Relaxed structures from a DFT study of Fe on C's site in SiC (F-43m)

They can include metastable forms and reference structures, such as a clean host or a free molecule. Learned potentials proposed many of the starting structures, and made any amorphous part.

A periodic cell (C35FeSi36, charge -1, atomic moments summing to 0.3 μB), relaxed in r2SCAN:
72
Lattice="0 -4.3567 8.7134 8.7134 0 4.3567 -4.3567 8.7134 0" pbc="T T T"
Si 0.101 0.109 0.106
C -1.17 3.298 1.07
Fe 1.742 1.73 1.74
Si 2.228 -0.2 2.224
Si -0.195 2.224 2.226
Si -2.219 4.364 2.179
Si 0.022 6.49 2.18
C 1.07 -1.174 3.295
C -1.18 1.072 3.295
C 3.261 1.083 3.254
C 1.098 3.261 3.253
C -1.094 5.42 3.264
C 3.268 5.449 3.269
C 1.094 7.613 3.261
Si -0.018 -0.012 4.322
Si 4.341 -0.016 4.33
Si 6.51 2.182 4.343
Si -0.001 4.329 4.335
Si 4.343 4.342 4.341
Si 2.205 6.552 4.349
Si 2.159 2.162 4.354
Si -2.183 6.491 4.368
C 3.262 -1.104 5.421
C 1.069 1.082 5.414
C 5.425 1.077 5.429
C -1.099 3.247 5.431
C 3.257 3.253 5.431
C -3.278 5.414 5.449
C 1.113 5.444 5.414
C 5.417 5.441 5.438
C 3.292 7.656 5.462
Si -0.013 -2.179 6.51
Si 2.174 0.004 6.492
Si 6.505 -0.013 6.536
Si -0.015 2.163 6.527
Si 4.343 2.174 6.526
Si -2.174 4.332 6.528
Si 2.17 4.337 6.525
Si 0.018 6.528 6.496
Si 4.335 6.517 6.539
C 1.073 -1.069 7.54
C -1.046 5.422 7.544
C 5.423 -1.106 7.612
C -1.097 1.063 7.609
C 3.256 1.076 7.606
C 1.078 3.249 7.611
C 5.42 3.26 7.62
C 3.244 5.425 7.615
C -3.253 3.29 7.664
Si 2.234 -2.139 8.517
Si 6.521 -2.188 8.692
Si -0.004 -0.032 8.7
Si 4.332 -0.017 8.702
Si -2.177 2.147 8.703
Si 2.174 2.17 8.698
Si 6.49 2.175 8.726
Si -0.015 4.336 8.705
Si 4.335 4.34 8.705
C 5.448 -3.29 9.798
C 3.267 -1.102 9.806
C 7.603 -1.102 9.778
C 1.096 1.06 9.785
C 5.414 1.091 9.824
C -1.053 3.177 9.79
C 3.261 3.255 9.807
Si 4.368 -2.2 10.87
Si 2.178 0.009 10.878
Si 6.522 -0.015 10.883
Si 4.351 2.194 10.922
Si 2.197 4.345 10.908
C 7.65 -3.251 12.007
C 5.429 -1.104 11.963

A periodic cell (C35FeSi36, charge +1, atomic moments summing to 1.1 μB), relaxed in r2SCAN:
72
Lattice="0 -4.3567 8.7134 8.7134 0 4.3567 -4.3567 8.7134 0" pbc="T T T"
Si 0.089 0.084 0.091
C -1.145 3.284 1.083
Fe 1.724 1.794 1.693
Si 2.218 -0.187 2.233
Si -2.215 4.373 2.184
Si 0.023 6.504 2.179
Si -0.242 2.219 2.299
C 3.245 1.1 3.242
C 1.069 -1.156 3.298
C -1.194 1.058 3.322
C 1.094 3.259 3.252
C -1.089 5.432 3.265
C 3.273 5.451 3.271
C 1.095 7.62 3.262
Si -0.018 -0.013 4.348
Si 4.346 -0.013 4.335
Si 6.514 2.173 4.349
Si 2.166 2.171 4.371
Si -0.009 4.345 4.35
Si 4.348 4.349 4.354
Si -2.181 6.496 4.377
Si 2.207 6.552 4.351
C 3.266 -1.097 5.428
C 1.071 1.088 5.419
C 5.423 1.081 5.43
C -1.098 3.242 5.433
C 3.261 3.255 5.438
C 1.125 5.439 5.405
C 5.425 5.445 5.442
C -3.275 5.42 5.455
C 3.291 7.656 5.465
Si -0.013 -2.185 6.516
Si 2.177 0.021 6.491
Si 6.499 -0.015 6.534
Si -0.012 2.162 6.532
Si 4.348 2.173 6.53
Si -2.173 4.329 6.518
Si 2.175 4.343 6.527
Si 0.042 6.524 6.473
Si 4.335 6.516 6.539
C -1.021 5.41 7.525
C 1.084 -1.069 7.558
C 5.427 -1.111 7.613
C -1.093 1.061 7.618
C 3.258 1.08 7.614
C 1.084 3.25 7.614
C 5.428 3.263 7.625
C 3.25 5.428 7.619
C -3.246 3.29 7.662
Si 2.306 -2.126 8.445
Si 6.527 -2.191 8.7
Si 0.003 -0.018 8.711
Si 4.349 -0.004 8.699
Si -2.175 2.151 8.708
Si 2.18 2.176 8.707
Si 6.473 2.17 8.749
Si 0.006 4.34 8.708
Si 4.341 4.348 8.714
C 5.451 -3.283 9.799
C 3.257 -1.109 9.793
C 7.608 -1.104 9.79
C 1.096 1.071 9.788
C 5.409 1.083 9.837
C -1.062 3.207 9.791
C 3.264 3.263 9.813
Si 4.382 -2.196 10.875
Si 2.181 0.031 10.884
Si 6.526 -0.015 10.888
Si 4.352 2.196 10.919
Si 2.197 4.354 10.908
C 7.654 -3.253 12.014
C 5.431 -1.098 11.973

A periodic cell (C35FeSi36, charge +3, atomic moments summing to 2.7 μB), relaxed in r2SCAN:
72
Lattice="0 -4.3567 8.7134 8.7134 0 4.3567 -4.3567 8.7134 0" pbc="T T T"
C -1.136 3.276 1.061
Fe 1.978 1.969 1.979
Si 2.239 -0.217 2.24
Si -0.211 2.237 2.241
Si -2.217 4.358 2.179
Si 0.002 6.502 2.172
C 1.056 -1.143 3.279
C -1.141 1.056 3.279
C 3.265 1.085 3.263
C 1.095 3.263 3.26
C -1.098 5.425 3.253
C 3.274 5.452 3.272
C 1.08 7.609 3.252
Si 2.159 6.518 4.342
Si -0.018 -0.018 4.353
Si 4.361 -0.038 4.359
Si 6.508 2.165 4.352
Si 4.351 4.346 4.354
Si -0.035 4.354 4.361
Si -2.185 6.495 4.364
Si 2.176 2.175 4.461
C 3.255 -1.106 5.427
C 1.067 1.074 5.438
C 5.425 1.075 5.431
C -1.099 3.245 5.434
C -3.283 5.422 5.436
C 1.095 5.427 5.422
C 5.429 5.435 5.433
C 3.271 3.267 5.454
C 3.263 7.622 5.454
Si -0.015 -2.191 6.495
Si 2.176 -0.002 6.507
Si 6.499 -0.015 6.526
Si -0.015 2.168 6.534
Si 4.352 2.166 6.536
Si -2.186 4.34 6.502
Si 2.169 4.349 6.535
Si 0.008 6.526 6.5
Si 4.339 6.497 6.528
C 1.056 -1.086 7.575
C 5.43 -1.111 7.612
C -1.1 1.074 7.609
C 3.252 1.073 7.611
C -3.257 3.261 7.621
C 1.081 3.253 7.607
C 5.43 3.254 7.618
C -1.074 5.411 7.576
C 3.252 5.431 7.614
Si 2.237 -2.125 8.502
Si 6.535 -2.19 8.692
Si -0.015 -0.007 8.694
Si 4.358 0.001 8.676
Si -2.186 2.138 8.701
Si 2.171 2.174 8.691
Si 6.497 2.174 8.72
Si 0.005 4.335 8.695
Si 4.34 4.342 8.7
C 5.451 -3.287 9.785
C 3.264 -1.099 9.803
C 7.606 -1.103 9.787
C 1.079 1.079 9.778
C 5.424 1.07 9.807
C -1.077 3.218 9.769
C 3.259 3.251 9.79
Si 4.461 -2.186 10.886
Si 6.535 -0.008 10.879
Si 2.178 0.098 10.884
Si 4.342 2.164 10.866
Si 2.169 4.324 10.867
C 7.618 -3.264 11.975
C 5.449 -1.089 11.981
Si 4.237 4.234 12.947

A periodic cell (C35FeSi36, charge +1, atomic moments summing to 1.1 μB), relaxed in r2SCAN:
72
Lattice="0 -4.3567 8.7134 8.7134 0 4.3567 -4.3567 8.7134 0" pbc="T T T"
C -1.074 3.239 1.068
Si 0.051 2.114 2.121
Si -2.175 4.336 2.188
Si 2.17 4.373 2.181
Si -0.018 6.53 2.19
Si 2.293 -0.053 2.418
C -1.066 1.064 3.249
C 1.108 3.24 3.243
C 1.077 -1.116 3.324
C -1.099 5.434 3.273
C 3.25 5.453 3.275
C 1.068 7.619 3.272
C 3.32 1.116 3.36
Si 4.086 8.644 4.229
Si -2.172 2.18 4.347
Si -0.014 4.329 4.344
Si -0.009 -0.001 4.383
Si 4.383 -0.005 4.406
Si 2.18 2.193 4.384
Si 6.496 2.193 4.353
Si 4.336 4.362 4.364
Si -2.183 6.507 4.39
Si 2.133 6.505 4.359
C 1.078 1.106 5.449
C -1.1 3.259 5.444
C 1.064 5.423 5.448
C 3.261 -1.095 5.461
C 5.452 1.093 5.473
C 3.258 3.281 5.462
C -3.295 5.439 5.461
C 5.435 5.432 5.46
C 3.204 7.587 5.458
Si -0.023 -2.173 6.541
Si 4.341 -2.182 6.545
Si 2.171 0.025 6.522
Si -0.014 2.184 6.541
Si 4.349 2.187 6.544
Si -2.202 4.356 6.507
Si 2.168 4.36 6.545
Si 4.352 6.535 6.545
Si 6.519 -0.007 6.551
C 5.428 -1.092 7.633
C 1.064 -1.043 7.6
C -1.107 1.099 7.628
C 3.257 1.097 7.623
C -3.292 3.269 7.635
C 1.072 3.271 7.628
C 5.443 3.264 7.629
C -1.118 5.426 7.629
C 3.254 5.451 7.632
Si 6.523 -2.171 8.718
Si 2.221 -2.016 8.666
Si -0.016 0.016 8.712
Si 4.358 0.027 8.71
Si -2.203 2.137 8.728
Si 2.161 2.179 8.71
Si 0.004 4.364 8.714
Si 4.341 4.355 8.713
Fe 1.704 -4.003 9.155
C 5.406 -3.256 9.79
C 7.603 -1.081 9.811
C 3.282 -1.036 9.816
C 1.069 1.097 9.806
C 5.444 1.106 9.804
C -1.107 3.269 9.808
C 3.244 3.269 9.799
Si 4.341 -2.167 10.898
Si 6.518 0.01 10.899
Si 4.334 2.182 10.885
Si 2.116 4.353 10.856
C 7.514 -3.242 11.922
C 5.421 -1.071 11.984

A periodic cell (C35FeSi36), relaxed in r2SCAN:
72
Lattice="0 -4.3567 8.7134 8.7134 0 4.3567 -4.3567 8.7134 0" pbc="T T T"
C -1.052 3.235 1.069
Si 0.091 2.087 2.097
Si -2.156 4.336 2.185
Si -0.01 6.541 2.184
Si 2.24 -0.052 2.359
C -1.047 1.065 3.247
C 1.123 3.236 3.233
C 1.09 -1.125 3.344
C 3.306 1.098 3.343
C -1.084 5.435 3.274
C 3.266 5.458 3.278
C 1.078 7.621 3.274
Si -2.15 2.181 4.349
Si 0.004 4.328 4.34
Si 4.182 8.657 4.305
Si 0.006 -0.008 4.388
Si 4.383 -0.001 4.396
Si 2.195 2.191 4.376
Si 6.516 2.186 4.354
Si 4.351 4.366 4.367
Si -2.169 6.51 4.397
Si 2.148 6.514 4.362
C 1.092 1.111 5.446
C -1.081 3.263 5.444
C 1.08 5.422 5.441
C 3.277 -1.091 5.462
C 5.46 1.095 5.472
C 3.271 3.281 5.463
C -3.278 5.44 5.469
C 5.449 5.436 5.465
C 3.204 7.587 5.46
Si 4.36 -2.182 6.546
Si 2.188 0.034 6.521
Si 6.533 -0.008 6.549
Si -0.001 2.187 6.545
Si 4.364 2.19 6.545
Si -2.189 4.361 6.519
Si 2.179 4.364 6.546
Si 4.365 6.548 6.544
Si -0.001 -2.18 6.565
C 5.447 -1.087 7.638
C 1.087 -1.023 7.596
C -1.095 1.102 7.635
C 3.274 1.104 7.626
C -3.265 3.261 7.627
C 1.086 3.273 7.633
C 5.459 3.268 7.631
C -1.082 5.441 7.617
C 3.268 5.452 7.635
Si 6.537 -2.17 8.728
Si 2.236 -2.016 8.663
Si 0.003 0.02 8.711
Si 4.379 0.034 8.716
Si -2.196 2.159 8.737
Si 2.177 2.185 8.718
Si 0.014 4.374 8.729
Si 4.357 4.359 8.721
Fe 1.775 -3.966 9.113
C 5.427 -3.253 9.805
C 7.62 -1.086 9.825
C 3.302 -1.021 9.811
C 1.086 1.099 9.81
C 5.466 1.111 9.808
C -1.082 3.263 9.807
C 3.261 3.273 9.807
Si 4.338 -2.171 10.899
Si 2.19 0.02 10.894
Si 6.532 0.01 10.906
Si 4.361 2.193 10.897
Si 2.143 4.357 10.879
C 7.552 -3.26 11.955
C 5.432 -1.075 11.989

A periodic cell (C35FeSi36, charge -2), relaxed in r2SCAN:
72
Lattice="0 -4.3567 8.7134 8.7134 0 4.3567 -4.3567 8.7134 0" pbc="T T T"
C -1.043 3.238 1.063
Si 0.117 1.994 2.019
Si -2.145 4.341 2.176
Si -0.009 6.528 2.189
Si 2.22 -0.034 2.378
C -1.038 1.056 3.248
C 1.113 3.223 3.213
C 3.321 1.094 3.348
C -1.083 5.431 3.276
C 3.271 5.453 3.275
C 1.086 7.617 3.272
C 1.082 -1.136 3.352
Si -2.136 2.17 4.342
Si 0.008 4.323 4.331
Si 0.002 -0.002 4.387
Si 4.393 0.003 4.398
Si 8.509 0.004 4.365
Si 2.191 2.186 4.366
Si 6.531 2.175 4.359
Si 4.352 4.372 4.369
Si -2.167 6.497 4.4
Si 2.149 6.492 4.365
C 1.094 1.111 5.443
C -1.08 3.265 5.442
C 1.07 5.415 5.441
C 3.278 -1.092 5.461
C 5.465 1.092 5.472
C 3.27 3.278 5.458
C -3.276 5.435 5.471
C 5.452 5.434 5.464
C 3.198 7.564 5.463
Si 2.191 0.044 6.514
Si 6.544 -0.002 6.544
Si -0.002 2.184 6.538
Si 4.368 2.182 6.539
Si -2.191 4.358 6.525
Si 2.18 4.371 6.542
Si 0.001 6.522 6.548
Si 4.359 6.529 6.545
Si -0.005 -2.183 6.555
C 5.447 -1.089 7.637
C 1.079 -1.009 7.587
C -1.096 1.11 7.632
C 3.276 1.104 7.627
C 1.086 3.275 7.635
C 5.464 3.266 7.626
C -1.101 5.44 7.629
C 3.268 5.445 7.639
C -3.272 3.283 7.65
Si 6.535 -2.178 8.73
Si 2.23 -1.982 8.668
Si -0.004 0.032 8.714
Si 4.387 0.045 8.718
Si -2.195 2.163 8.739
Si 2.182 2.182 8.72
Si 0.004 4.373 8.732
Si 4.362 4.361 8.721
Fe 1.744 -3.9 9.159
C 5.42 -3.258 9.804
C 7.617 -1.087 9.825
C 3.314 -1.01 9.811
C 1.093 1.102 9.809
C 5.468 1.12 9.809
C -1.093 3.262 9.814
C 3.266 3.272 9.805
Si 4.343 -2.173 10.898
Si 2.187 0.024 10.896
Si 6.531 0.018 10.903
Si 4.365 2.198 10.904
Si 2.146 4.361 10.867
C 7.547 -3.26 11.932
C 5.437 -1.076 11.992

A periodic cell (C35FeSi36, charge +2, atomic moments summing to 1.9 μB), relaxed in r2SCAN:
72
Lattice="0 -4.3567 8.7134 8.7134 0 4.3567 -4.3567 8.7134 0" pbc="T T T"
C -1.055 3.24 1.079
Si 0.046 2.133 2.139
Si -2.165 4.34 2.185
Si 2.179 4.376 2.188
Si 0.006 6.522 2.197
Si 2.314 -0.131 2.457
C -1.053 1.078 3.25
C 1.109 3.24 3.237
C 1.075 -1.136 3.336
C 3.316 1.109 3.332
C -1.085 5.431 3.274
C 3.265 5.448 3.28
C 1.087 7.62 3.274
Si 4.086 8.58 4.23
Si 0.006 4.334 4.348
Si -0.003 0.004 4.383
Si 4.4 -0.004 4.402
Si -2.158 2.185 4.353
Si 2.186 2.199 4.375
Si 6.521 2.191 4.364
Si 4.354 4.356 4.366
Si -2.165 6.494 4.399
Si 2.142 6.492 4.361
C 1.087 1.111 5.44
C -1.082 3.266 5.447
C 3.274 -1.092 5.456
C 5.464 1.096 5.47
C 3.271 3.274 5.457
C -3.275 5.43 5.466
C 1.077 5.423 5.454
C 5.45 5.435 5.459
C 3.214 7.579 5.472
Si -0.003 -2.175 6.531
Si 4.373 -2.166 6.538
Si 2.192 0.047 6.505
Si 0.002 2.187 6.544
Si 4.365 2.192 6.543
Si -2.181 4.351 6.51
Si 2.185 4.356 6.545
Si 4.359 6.516 6.547
Si 6.532 0.002 6.555
C 5.447 -1.084 7.638
C 1.073 -1.027 7.583
C -1.09 1.099 7.633
C 3.275 1.101 7.626
C -3.267 3.273 7.646
C 1.088 3.271 7.632
C 5.46 3.266 7.63
C -1.101 5.444 7.636
C 3.267 5.446 7.635
Si 2.312 -1.907 8.585
Si 6.542 -2.169 8.72
Si -0.004 0.02 8.719
Si 4.394 0.048 8.714
Si -2.186 2.14 8.729
Si 2.181 2.182 8.715
Si 0.032 4.363 8.718
Si 4.356 4.351 8.713
Fe 1.695 -3.876 9.2
C 5.433 -3.254 9.797
C 7.621 -1.083 9.816
C 3.311 -1.025 9.824
C 1.086 1.097 9.805
C 5.469 1.116 9.817
C -1.099 3.277 9.808
C 3.265 3.269 9.806
Si 4.369 -2.166 10.901
Si 6.536 0.007 10.904
Si 4.345 2.173 10.887
Si 2.142 4.349 10.86
C 7.563 -3.249 11.944
C 5.444 -1.08 11.991

A periodic cell (C35FeSi36, charge +2), relaxed in r2SCAN:
72
Lattice="0 -4.3567 8.7134 8.7134 0 4.3567 -4.3567 8.7134 0" pbc="T T T"
C -1.091 3.274 1.09
Si -2.195 4.366 2.208
Si 2.178 4.383 2.198
Si 0 6.518 2.214
Si 2.221 -0.046 2.289
Si -0.094 2.285 2.283
C 1.074 -1.092 3.296
C -1.085 1.083 3.273
C 3.272 1.107 3.292
C 1.102 3.276 3.276
C -1.096 5.443 3.288
C 3.259 5.45 3.289
C 1.081 7.63 3.277
Si 4.253 8.667 4.326
Si 0.002 0.003 4.383
Si 4.362 0.005 4.376
Si 2.181 2.187 4.379
Si 6.517 2.185 4.366
Si -0.003 4.372 4.375
Si 4.349 4.353 4.366
Si -2.178 6.536 4.377
Si 2.167 6.536 4.366
C 1.086 1.102 5.449
C -1.074 3.259 5.442
C 3.258 -1.083 5.457
C 5.443 1.097 5.461
C 3.267 3.272 5.454
C 5.441 5.445 5.459
C -3.279 5.452 5.452
C 1.093 5.455 5.457
C 3.245 7.621 5.473
Si -2.217 4.307 6.447
Si -0.005 -2.167 6.549
Si 4.375 -2.146 6.53
Si 2.179 0.026 6.535
Si 6.52 0.005 6.544
Si 0.001 2.176 6.545
Si 4.351 2.185 6.546
Si 2.189 4.364 6.536
Si 4.354 6.54 6.55
C 5.447 -1.081 7.649
C 1.065 -1.042 7.62
C -1.084 1.08 7.621
C 3.267 1.095 7.634
C -3.274 3.222 7.616
C 1.104 3.261 7.618
C 5.441 3.268 7.638
C 3.263 5.45 7.631
C -1.089 5.516 7.643
Si 6.545 -2.17 8.723
Si 2.213 -2.001 8.687
Si -0.002 0.021 8.722
Si 4.362 0.021 8.72
Si -2.173 2.093 8.71
Si 2.186 2.174 8.727
Si 6.518 2.184 8.727
Si 4.343 4.359 8.716
Si 0.104 4.309 8.755
Fe -2.24 4.506 8.779
C 5.454 -3.254 9.816
C 7.624 -1.086 9.811
C 3.278 -1.039 9.841
C 1.083 1.099 9.816
C 5.447 1.098 9.821
C -1.065 3.225 9.815
C 3.266 3.27 9.818
Si 4.355 -2.167 10.904
Si 6.533 -0.007 10.896
Si 4.329 2.158 10.901
Si 2.176 4.355 10.905
C 7.608 -3.25 11.991
C 5.443 -1.083 11.992

A periodic cell (C35FeSi36, charge +2, atomic moments summing to 3.1 μB), relaxed in r2SCAN:
72
Lattice="0 -4.3567 8.7134 8.7134 0 4.3567 -4.3567 8.7134 0" pbc="T T T"
C -1.116 3.296 1.099
Si -2.196 4.365 2.206
Si 2.172 4.367 2.199
Si 0.018 6.521 2.211
Si 2.231 -0.038 2.331
Si -0.092 2.231 2.256
C 1.068 -1.086 3.299
C -1.125 1.085 3.309
C 3.279 1.114 3.304
C 1.093 3.279 3.282
C -1.097 5.455 3.28
C 3.261 5.455 3.285
C 1.085 7.634 3.28
Si 8.571 -0.017 4.341
Si -0.017 0.014 4.384
Si 4.369 0.007 4.385
Si 2.172 2.195 4.379
Si 6.514 2.201 4.377
Si 0.004 4.369 4.362
Si 4.344 4.353 4.366
Si -2.175 6.543 4.375
Si 2.167 6.534 4.365
C -1.076 3.255 5.433
C -3.28 5.458 5.446
C 3.265 -1.082 5.46
C 1.086 1.097 5.451
C 5.444 1.101 5.464
C 3.267 3.272 5.454
C 5.427 5.443 5.463
C 1.094 5.452 5.454
C 3.239 7.628 5.477
Si -2.169 4.352 6.42
Si -0.005 -2.167 6.547
Si 4.381 -2.15 6.526
Si 2.184 0.025 6.536
Si 0.006 2.177 6.538
Si 4.353 2.189 6.548
Si 2.193 4.366 6.531
Si 4.349 6.545 6.548
Si 6.517 0.017 6.561
C 1.078 -1.064 7.625
C 5.44 -1.085 7.644
C -1.074 1.069 7.616
C 3.271 1.092 7.635
C -3.256 3.247 7.614
C 1.117 3.253 7.614
C 5.436 3.274 7.642
C -1.051 5.436 7.598
C 3.263 5.455 7.63
Si 6.545 -2.165 8.72
Si 2.249 -2.035 8.66
Si 0 0.004 8.736
Si 4.364 0.019 8.72
Si -2.171 2.055 8.712
Si 2.191 2.171 8.725
Si 6.51 2.179 8.73
Si 0.131 4.349 8.708
Si 4.343 4.363 8.715
Fe -2.315 4.498 8.863
C 5.458 -3.253 9.817
C 3.278 -1.06 9.832
C 7.622 -1.087 9.815
C 1.091 1.093 9.814
C 5.436 1.099 9.831
C -1.057 3.24 9.797
C 3.264 3.276 9.817
Si 4.358 -2.169 10.905
Si 6.527 -0.008 10.895
Si 4.328 2.168 10.892
Si 2.174 4.358 10.903
C 7.598 -3.237 11.989
C 5.437 -1.082 11.99

A periodic cell (C35FeSi36, charge -1, atomic moments summing to 0.4 μB), relaxed in r2SCAN:
72
Lattice="0 -4.3567 8.7134 8.7134 0 4.3567 -4.3567 8.7134 0" pbc="T T T"
C -1.047 3.239 1.067
Si 0.105 2.039 2.055
Si -2.151 4.34 2.181
Si -0.01 6.533 2.188
Si 2.229 -0.042 2.37
C -1.041 1.063 3.248
C 1.116 3.229 3.221
C 1.085 -1.131 3.349
C 3.315 1.097 3.345
C -1.085 5.434 3.277
C 3.269 5.454 3.276
C 1.082 7.618 3.274
Si 8.524 -0.025 4.338
Si -2.143 2.175 4.346
Si 0.005 4.325 4.336
Si 0.004 -0.002 4.388
Si 4.389 0.002 4.396
Si 2.192 2.188 4.369
Si 6.527 2.179 4.357
Si 4.352 4.368 4.368
Si -2.17 6.503 4.4
Si 2.149 6.5 4.363
C 1.094 1.112 5.445
C -1.082 3.264 5.444
C 1.074 5.418 5.44
C 3.278 -1.091 5.461
C 5.464 1.093 5.472
C 3.27 3.278 5.46
C -3.278 5.436 5.471
C 5.449 5.435 5.464
C 3.2 7.573 5.461
Si 2.19 0.04 6.518
Si 6.542 -0.003 6.546
Si -0.001 2.186 6.541
Si 4.367 2.186 6.541
Si -2.191 4.36 6.523
Si 2.179 4.367 6.543
Si 0.001 6.526 6.547
Si 4.361 6.538 6.546
Si -0.003 -2.182 6.56
C 5.449 -1.088 7.634
C 1.083 -1.015 7.592
C -1.097 1.107 7.633
C 3.277 1.104 7.627
C -3.271 3.273 7.64
C 1.086 3.274 7.634
C 5.461 3.267 7.629
C -1.092 5.441 7.623
C 3.265 5.448 7.637
Si 6.536 -2.172 8.729
Si 2.234 -1.998 8.665
Si -0.001 0.028 8.712
Si 4.385 0.039 8.716
Si -2.196 2.162 8.739
Si 2.179 2.182 8.719
Si 0.008 4.373 8.731
Si 4.359 4.361 8.721
Fe 1.761 -3.933 9.138
C 5.424 -3.256 9.803
C 7.62 -1.086 9.825
C 3.309 -1.015 9.81
C 1.089 1.101 9.81
C 5.467 1.116 9.809
C -1.089 3.262 9.813
C 3.263 3.272 9.806
Si 4.342 -2.172 10.897
Si 2.188 0.021 10.894
Si 6.532 0.014 10.903
Si 4.363 2.195 10.901
Si 2.144 4.359 10.872
C 7.55 -3.262 11.942
C 5.437 -1.077 11.992

A periodic cell (C71FeSi72), relaxed in r2SCAN:
144
Lattice="-8.7134 -6.535 6.535 -8.7134 -6.535 -6.535 8.7134 -6.535 6.535" pbc="T T T"
Si -8.709 -8.706 -4.359
Si -6.478 -6.596 -4.176
C -7.626 -7.672 -3.195
C -5.404 -5.448 -3.194
Si -13.072 -10.893 -2.176
Si -10.889 -8.717 -2.181
Si -8.711 -6.552 -2.162
Si -6.527 -8.746 -2.142
Si -4.33 -6.55 -2.141
C -11.978 -9.803 -1.092
C -7.625 -9.823 -1.069
C -3.274 -9.8 -1.091
C -9.807 -7.63 -1.081
C -5.442 -7.636 -1.07
C -3.257 -5.45 -1.068
Si -13.046 -13.066 0.008
Si -10.893 -10.896 -0.003
Si -6.534 -10.904 0.008
Si -2.193 -10.895 -0.013
Si -8.716 -8.722 0.005
Si -4.352 -8.721 0.01
Si -6.537 -6.542 0.008
Si -2.173 -6.539 0.01
Si -4.365 -4.37 0.01
Si -0.007 -4.361 0.003
Si -2.214 -2.211 -0.007
Fe -15.653 -12.671 0.405
C -5.445 -14.159 1.091
C -11.984 -11.979 1.093
C -7.626 -11.988 1.086
C -3.268 -11.985 1.09
C -1.043 -9.851 1.06
C -9.806 -9.811 1.088
C -5.446 -9.809 1.094
C -7.629 -7.63 1.093
C -3.249 -7.644 1.096
C 1.089 -7.621 1.088
C -5.45 -5.459 1.099
C -1.087 -5.451 1.098
C -3.283 -3.288 1.095
C 1.084 -3.275 1.096
C -1.158 -1.136 1.091
Si 0.119 -11.013 2.061
Si -10.895 -13.075 2.178
Si -6.535 -13.065 2.173
Si -2.19 -13.088 2.177
Si -13.086 -10.899 2.175
Si -8.718 -10.899 2.178
Si -4.354 -10.896 2.178
Si -10.897 -8.722 2.174
Si -6.538 -8.719 2.18
Si -2.144 -8.747 2.17
Si 2.19 -8.7 2.175
Si -4.348 -6.548 2.182
Si 0.005 -6.537 2.181
Si -2.178 -4.361 2.185
Si 2.179 -4.363 2.182
C -1.042 -12.014 3.223
C 1.121 -9.851 3.221
C -11.98 -14.165 3.27
C -3.273 -14.163 3.272
C -7.627 -14.143 3.253
C -9.808 -11.985 3.265
C -5.446 -11.978 3.266
C -11.988 -9.81 3.265
C -7.63 -9.806 3.268
C -3.251 -9.814 3.26
C -9.811 -7.632 3.263
C -5.442 -7.635 3.266
C -1.075 -7.643 3.261
C 3.268 -7.62 3.27
C -3.265 -5.455 3.273
C 1.093 -5.452 3.273
C -1.084 -3.269 3.268
C 3.269 -3.274 3.271
Si -6.528 -15.215 4.329
Si -2.144 -10.905 4.326
Si 0.017 -8.748 4.328
Si -6.545 -6.532 4.332
Si -8.711 -17.433 4.372
Si -10.889 -15.253 4.356
Si -8.719 -13.068 4.354
Si -4.352 -13.064 4.352
Si -10.898 -10.899 4.356
Si -6.539 -10.893 4.355
Si 2.191 -10.897 4.373
Si -8.722 -8.716 4.359
Si -4.348 -8.721 4.353
Si 4.349 -8.722 4.354
Si -2.171 -6.549 4.353
Si 2.181 -6.539 4.361
Si 0 -4.363 4.36
Si 4.357 -4.363 4.355
C -7.628 -16.269 5.405
C -9.809 -14.156 5.446
C -5.441 -14.145 5.438
C -7.63 -11.98 5.444
C -3.249 -11.978 5.43
C -9.81 -9.81 5.444
C -5.443 -9.806 5.44
C -1.075 -9.815 5.432
C -7.621 -7.636 5.437
C -3.262 -7.633 5.443
C 1.093 -7.644 5.434
C 5.433 -7.635 5.439
C -5.441 -5.457 5.437
C -1.089 -5.457 5.445
C 3.27 -5.45 5.449
C 1.09 -11.986 5.452
C 3.267 -9.804 5.457
Si -6.481 -17.253 6.478
Si -8.712 -15.236 6.523
Si -4.331 -15.217 6.523
Si -6.538 -13.067 6.53
Si -2.173 -13.065 6.533
Si -4.35 -10.893 6.525
Si 0.005 -10.895 6.537
Si -6.546 -8.743 6.545
Si -2.171 -8.723 6.526
Si 2.18 -8.716 6.541
Si 8.534 -6.595 6.476
Si 0.002 -6.548 6.528
Si 4.357 -6.541 6.535
C -5.405 -16.27 7.626
C -3.255 -14.146 7.622
C -5.448 -11.98 7.614
C -1.087 -11.979 7.623
C -3.266 -9.804 7.618
C 1.09 -9.804 7.627
C -5.439 -7.636 7.619
C -1.091 -7.63 7.62
Si -4.363 -13.069 8.703
Si -0.007 -13.074 8.714
Si -2.178 -10.891 8.713
Si 2.175 -10.894 8.718
Si -4.358 -8.716 8.716
Si -0.002 -8.714 8.715
Si 4.355 -8.718 8.714
C -3.283 -11.983 9.785
C 1.08 -11.982 9.805
C -1.086 -9.809 9.806
C 3.267 -9.803 9.802
Si -2.214 -13.083 10.863
C -1.162 -11.982 11.939
